Relaxed structures: MoSeTe

Sheets with different numbers of (0001) layers were taken from layered MoSeTe, stacked as in the bulk. Each sheet stands free in vacuum, and its atoms and in-plane lattice relaxed.

A sheet of MoSeTe (P63mc), 2 layers, relaxed in rev-vdW-DF2 (Quantum ESPRESSO):
6
Lattice="3.4225 0 0 -1.7112 2.9639 0 0 0 23.2444" pbc="T T F"
Te 1.711 0.988 6.465
Mo 0 1.976 8.341
Se 1.711 0.988 9.962
Te 0 1.976 13.281
Mo 1.711 0.988 15.162
Se 0 1.976 16.778

A sheet of MoSeTe (P63mc), 3 layers, relaxed in rev-vdW-DF2 (Quantum ESPRESSO):
9
Lattice="3.4225 0 0 -1.7112 2.964 0 0 0 29.9921" pbc="T T F"
Te 1.711 0.988 6.432
Mo 0 1.976 8.308
Se 1.711 0.988 9.928
Te 0 1.976 13.244
Mo 1.711 0.988 15.124
Se 0 1.976 16.743
Te 1.711 0.988 20.064
Mo 0 1.976 21.945
Se 1.711 0.988 23.561
